Crystal record: IrCoZn6 (Pmm2)

The starting structure is a calculated one from the Open Quantum Materials Database.

We optimised the atoms and lattice with plane-wave r2SCAN, keeping the symmetry. For comparison we relaxed it with the hybrid HSE06, PBEsol and the machine-learned potential MACE-MPA-0.

Computing times, on virtual CPUs of a shared Intel Xeon server
Method | k-points | One run
r2SCAN | 8×7×8 | 2.6 min on 1 CPU
PBEsol | 8×7×8 | 2.1 min on 1 CPU
r2SCAN+rVV10 | 8×7×8 | 93 s on 1 CPU
HISS | 7×6×7 | 2.6 min on 4 CPUs
HSE06 | 7×6×7 | 2.6 min on 4 CPUs
MACE-MPA-0 | n/a | under 1 s on 1 CPU
One run is the wall time to compute the 8-atom cell from scratch, at fixed geometry with those k-points, plus any analysis of its bands, orbitals and charges, which differs between methods.

The properties listed below are for a state with no moment on Co. HSE06 tends to make a metal's bands too wide and its moments too large, so a GGA is often nearer to measurement. The density of states is a broadened average over interpolated bands, and can be 20% or more from the value at the Fermi level itself.

The crystal is orthorhombic (Pmm2). Its primitive cell in extended XYZ format, in Å:
8
Lattice="4.2138 0 0 0 5.2245 0 0 0 4.7568" pbc="T T T"
Co 0 0 0.007
Zn 0 2.612 0.066
Zn 2.107 0 1.417
Zn 0 1.255 2.418
Zn 0 3.97 2.418
Zn 2.107 1.296 3.943
Zn 2.107 3.928 3.943
Ir 2.107 2.612 1.586

At 0 K, PBEsol finds no imaginary vibration at the zone centre.

Property | Method and value
Volume per atom (Å³) | r2SCAN gives 13.09, HSE06 gives 13.40, PBEsol gives 12.94, MACE-MPA-0 gives 13.56
Bulk modulus (GPa) | r2SCAN gives 148, PBEsol gives 151, MACE-MPA-0 gives 121
Density of states at E_F (states/eV per atom) | r2SCAN gives 0.43, HSE06 gives 0.35, PBEsol gives 0.45
Shear modulus (GPa) | r2SCAN gives 51, PBEsol gives 53, MACE-MPA-0 gives 38
Debye temperature from elasticity (K) | r2SCAN gives 317, PBEsol gives 323, MACE-MPA-0 gives 275
Highest phonon at Γ (cm⁻¹) | PBEsol gives 249, MACE-MPA-0 gives 212

It has no band gap in r2SCAN. It has none in HISS or HSE06 either.